Relaxed structures: Pd5Zn2Si

Films of Pd5Zn2Si with (100) faces were cut to different thicknesses. Each has the bulk's composition, and bare surfaces. Indices refer to the conventional cell of the ordered crystal (Pbam). The in-plane lattice was held at the bulk's, and all atoms relaxed.

The (100) surface of Pd5Zn2Si (Pbam), 5.4 Å film, relaxed in r2SCAN:
16
Lattice="10.3077 0 0 0 4.0349 0 0 0 17.589" pbc="T T F"
Pd 9.263 2.017 6.595
Pd 2.307 0 6.846
Zn 6.727 2.017 6.856
Si 10.299 0 7.404
Pd 5.142 0 7.692
Zn 3.616 2.017 7.931
Pd 7.946 0 8.012
Pd 1.085 2.017 8.271
Pd 6.239 2.017 9.318
Pd 2.792 0 9.577
Zn 8.77 2.017 9.658
Pd 10.296 0 9.897
Si 5.145 0 10.185
Pd 7.461 0 10.743
Zn 1.574 2.017 10.733
Pd 4.109 2.017 10.994

The (100) surface of Pd5Zn2Si (Pbam), 5.4 Å film, relaxed in PBEsol:
16
Lattice="10.2601 0 0 0 4.0155 0 0 0 17.589" pbc="T T F"
Pd 9.21 2.008 6.644
Zn 6.672 2.008 6.835
Pd 2.32 0 6.888
Si 0 0 7.419
Pd 5.117 0 7.69
Pd 7.884 0 8.002
Zn 3.618 2.008 8.013
Pd 1.09 2.008 8.288
Pd 6.22 2.008 9.301
Pd 2.754 0 9.587
Zn 8.748 2.008 9.576
Pd 10.247 0 9.899
Si 5.13 0 10.17
Pd 7.45 0 10.701
Zn 1.542 2.008 10.754
Pd 4.08 2.008 10.945

The (100) surface of Pd5Zn2Si (Pbam), 8.1 Å film, relaxed in r2SCAN:
24
Lattice="10.3077 0 0 0 4.0349 0 0 0 20.2742" pbc="T T F"
Pd 9.283 2.017 6.636
Pd 2.229 0 6.83
Zn 6.704 2.017 6.797
Si 10.291 0 7.502
Pd 5.121 0 7.659
Zn 3.566 2.017 7.801
Pd 7.892 0 7.972
Pd 1.068 2.017 8.401
Pd 6.227 2.017 9.276
Zn 8.814 2.017 9.344
Pd 2.834 0 9.498
Pd 0 0 10.137
Si 5.154 0 10.137
Pd 7.473 0 10.776
Zn 1.493 2.017 10.93
Pd 4.081 2.017 10.998
Pd 9.239 2.017 11.873
Pd 2.416 0 12.302
Zn 6.742 2.017 12.473
Pd 5.187 0 12.616
Si 0.017 0 12.772
Pd 8.079 0 13.444
Zn 3.604 2.017 13.477
Pd 1.025 2.017 13.638

The (100) surface of Pd5Zn2Si (Pbam), 8.1 Å film, relaxed in PBEsol:
24
Lattice="10.2601 0 0 0 4.0155 0 0 0 20.2742" pbc="T T F"
Pd 9.233 2.008 6.67
Zn 6.658 2.008 6.804
Pd 2.237 0 6.879
Si 10.244 0 7.522
Pd 5.1 0 7.68
Zn 3.568 2.008 7.886
Pd 7.841 0 7.982
Pd 1.067 2.008 8.419
Pd 6.203 2.008 9.284
Zn 8.779 2.008 9.337
Pd 2.8 0 9.519
Pd 0 0 10.137
Si 5.13 0 10.137
Pd 7.46 0 10.755
Zn 1.481 2.008 10.937
Pd 4.058 2.008 10.99
Pd 9.193 2.008 11.855
Pd 2.419 0 12.292
Zn 6.692 2.008 12.388
Pd 5.16 0 12.594
Si 0.016 0 12.752
Pd 8.023 0 13.396
Zn 3.602 2.008 13.47
Pd 1.027 2.008 13.604

The (100) surface of Pd5Zn2Si (Pbam), 10.7 Å film, relaxed in r2SCAN:
32
Lattice="10.3077 0 0 0 4.0349 0 0 0 22.9594" pbc="T T F"
Pd 9.294 2.017 6.629
Pd 2.246 0 6.821
Zn 6.698 2.017 6.794
Si 10.301 0 7.499
Pd 5.135 0 7.681
Zn 3.589 2.017 7.744
Pd 7.893 0 7.941
Pd 1.095 2.017 8.378
Pd 6.217 2.017 9.292
Zn 8.829 2.017 9.3
Pd 2.863 0 9.502
Pd 0.01 0 10.113
Si 5.147 0 10.176
Pd 7.519 0 10.729
Zn 1.518 2.017 10.88
Pd 4.11 2.017 11.115
Pd 9.264 2.017 11.845
Zn 6.671 2.017 12.08
Pd 2.366 0 12.231
Pd 5.163 0 12.846
Si 10.301 0 12.784
Pd 8.017 0 13.458
Pd 1.063 2.017 13.667
Zn 3.675 2.017 13.66
Pd 6.249 2.017 14.581
Pd 2.74 0 15.019
Zn 8.743 2.017 15.216
Pd 10.288 0 15.279
Si 5.147 0 15.461
Pd 7.399 0 16.138
Zn 1.544 2.017 16.165
Pd 4.14 2.017 16.33

The (100) surface of Pd5Zn2Si (Pbam), 10.7 Å film, relaxed in PBEsol:
32
Lattice="10.2601 0 0 0 4.0155 0 0 0 22.9594" pbc="T T F"
Pd 9.246 2.008 6.674
Zn 6.655 2.008 6.805
Pd 2.249 0 6.88
Si 10.253 0 7.529
Pd 5.112 0 7.708
Zn 3.584 2.008 7.847
Pd 7.842 0 7.959
Pd 1.089 2.008 8.413
Pd 6.192 2.008 9.301
Zn 8.791 2.008 9.314
Pd 2.833 0 9.532
Pd 0.013 0 10.137
Si 5.128 0 10.19
Pd 7.506 0 10.719
Zn 1.503 2.008 10.908
Pd 4.084 2.008 11.108
Pd 9.214 2.008 11.851
Zn 6.633 2.008 12.051
Pd 2.376 0 12.24
Pd 5.143 0 12.823
Si 10.258 0 12.769
Pd 7.963 0 13.428
Zn 3.661 2.008 13.646
Pd 1.062 2.008 13.658
Pd 6.219 2.008 14.547
Pd 2.712 0 15.001
Zn 8.714 2.008 15.112
Pd 10.242 0 15.251
Si 5.123 0 15.431
Pd 7.379 0 16.08
Zn 1.525 2.008 16.154
Pd 4.115 2.008 16.286

The (100) surface of Pd5Zn2Si (Pbam), 13.4 Å film, relaxed in r2SCAN:
40
Lattice="10.3077 0 0 0 4.0349 0 0 0 25.6446" pbc="T T F"
Pd 9.27 2.017 6.628
Pd 2.201 0 6.806
Zn 6.666 2.017 6.765
Si 10.268 0 7.507
Pd 5.101 0 7.664
Zn 3.552 2.017 7.698
Pd 7.859 0 7.917
Pd 1.066 2.017 8.384
Pd 6.195 2.017 9.265
Zn 8.81 2.017 9.306
Pd 2.838 0 9.487
Pd 10.299 0 10.135
Si 5.124 0 10.16
Pd 7.503 0 10.692
Zn 1.491 2.017 10.882
Pd 4.087 2.017 11.086
Pd 9.256 2.017 11.882
Zn 6.644 2.017 12.036
Pd 2.337 0 12.23
Si 0 0 12.822
Pd 5.154 0 12.822
Pd 7.971 0 13.415
Zn 3.664 2.017 13.609
Pd 1.051 2.017 13.763
Pd 6.221 2.017 14.559
Zn 8.817 2.017 14.763
Pd 2.804 0 14.953
Pd 0.009 0 15.509
Si 5.183 0 15.485
Pd 7.469 0 16.158
Zn 1.498 2.017 16.338
Pd 4.112 2.017 16.379
Pd 9.241 2.017 17.26
Pd 2.449 0 17.728
Zn 6.755 2.017 17.947
Pd 5.206 0 17.981
Si 0.04 0 18.138
Pd 8.107 0 18.839
Zn 3.642 2.017 18.879
Pd 1.038 2.017 19.017

The (100) surface of Pd5Zn2Si (Pbam), 13.4 Å film, relaxed in PBEsol:
40
Lattice="10.2601 0 0 0 4.0155 0 0 0 25.6446" pbc="T T F"
Pd 9.221 2.008 6.686
Zn 6.624 2.008 6.794
Pd 2.207 0 6.879
Si 10.221 0 7.55
Pd 5.079 0 7.705
Zn 3.549 2.008 7.818
Pd 7.809 0 7.949
Pd 1.06 2.008 8.432
Pd 6.17 2.008 9.29
Zn 8.769 2.008 9.332
Pd 2.808 0 9.529
Si 5.105 0 10.185
Pd 10.254 0 10.167
Pd 7.488 0 10.699
Zn 1.477 2.008 10.924
Pd 4.062 2.008 11.096
Pd 9.206 2.008 11.892
Zn 6.606 2.008 12.029
Pd 2.347 0 12.245
Si 0 0 12.822
Pd 5.13 0 12.822
Pd 7.913 0 13.399
Zn 3.654 2.008 13.615
Pd 1.054 2.008 13.752
Pd 6.198 2.008 14.548
Zn 8.784 2.008 14.72
Pd 2.772 0 14.946
Pd 0.006 0 15.477
Si 5.155 0 15.459
Pd 7.452 0 16.116
Zn 1.491 2.008 16.313
Pd 4.09 2.008 16.354
Pd 9.2 2.008 17.212
Pd 2.451 0 17.696
Zn 6.711 2.008 17.827
Pd 5.181 0 17.939
Si 0.039 0 18.095
Pd 8.053 0 18.765
Zn 3.636 2.008 18.851
Pd 1.039 2.008 18.959
